Trigonal NbHfC from first principles

This crystal was modelled from NbWC (P3m1; itself made from Nb2C by substitution) by replacing W by Hf.

The geometry is from r2SCAN (our DFT code, 500 eV cutoff) under symmetry constraints. Values from PBEsol (our DFT code) follow a separate relaxation.

Computing times, on virtual CPUs of a shared AMD EPYC server
Method | k-points | One run
r2SCAN (our DFT code) | 14×14×8 | 50 s on 1 CPU
PBEsol (our DFT code) | 14×14×8 | 25 s on 1 CPU
MS2 (GPAW) | 14×14×8 | not given
HSE06 (our DFT code) | 11×11×7 | 30 s on 4 CPUs
RPA@r2SCAN (VASP) | n/a | not given
PBEsol+DMFT (w2dynamics) | 22×22×12 | not given
One run is the wall time to compute the 3-atom cell from scratch, at fixed geometry with those k-points, plus any analysis of its bands, orbitals and charges, which differs between methods. The RPA's time for a cell covers about twenty starts of its program, on the primitive cell and several k-meshes, which count as one run. DMFT's k-points and times are for primitive cells, which can have fewer atoms, and one run covers its bands and all the iterations of its loop.

The formation energy's elemental references include diamond-cubic C. The plasma energy is the unscreened one, from the bands' slopes on the Fermi surface, which was sampled on a fine grid of its own, and not on the k-mesh. It is not the plasmon's energy, which is shifted by transitions between bands. Among metals that have been measured, Drude fits to optical data mostly come within 10% of such values for simple and noble metals. They are up to about 40% lower for transition metals and their compounds, and lower still for strongly correlated ones. The mean over directions is a root mean square. Spin-orbit coupling can matter with Hf: in tests on metals with 5d elements, it lowered the plasma energy by 5% typically and 17% at most. The product ρλ of resistivity and mean free path follows from the Fermi surface alone, which was sampled on a fine grid of its own, and not on the k-mesh. It assumes one mean free path λ for all electrons, and gives neither ρ nor λ by itself. The smaller it is, the less resistivity a thin film's or wire's surfaces add. As a guide to real films it is rough: among metals that have been measured, fits to resistivity against thickness match it for some, and are larger for most, at times tenfold. The mean over directions is a harmonic one. Spin-orbit coupling can matter with Hf: in tests on W and Pt, it raised ρλ by 10 to 25%.

The crystal is trigonal, P3m1 (No. 156), with a = 3.190 Å, c = 5.128 Å. Its sites are C 1a (0, 0, 0.992); Nb 1c (2/3, 1/3, 0.755); Hf 1b (1/3, 2/3, 0.253).

At 0 K, PBEsol finds it unstable against strain. The RPA's numerical error is about 5 meV per atom in a crystal with a clear gap and 15 in one without, or at times three times that, so it doesn't resolve smaller differences. In RPA@r2SCAN (VASP), at the r2SCAN geometry, this crystal's formation energy from the elements is −0.615 eV/atom.

Formation energy (eV/atom): r2SCAN gives −0.673, PBEsol gives −0.599
Volume per atom (Å³): r2SCAN gives 15.06, PBEsol gives 14.71
Drude plasma energy (mean over directions), in eV: r2SCAN gives 4.42, PBEsol gives 4.39
Resistivity times mean free path, ρλ (mean over directions), in 10⁻¹⁶ Ω m²: r2SCAN gives 8.82, PBEsol gives 8.47

It has no band gap in r2SCAN, and the states at the Fermi level are mainly Nb d and Hf d. It has none in HSE06 either. Dynamical mean-field theory (PBEsol+DMFT in w2dynamics; U = 3 eV and J = 0.48 eV on Nb d) describes the paramagnet at 600 K. Such results depend on U and J. The paramagnet is a Fermi liquid. It has a mass enhancement of 1.1 and no large unscreened d moment.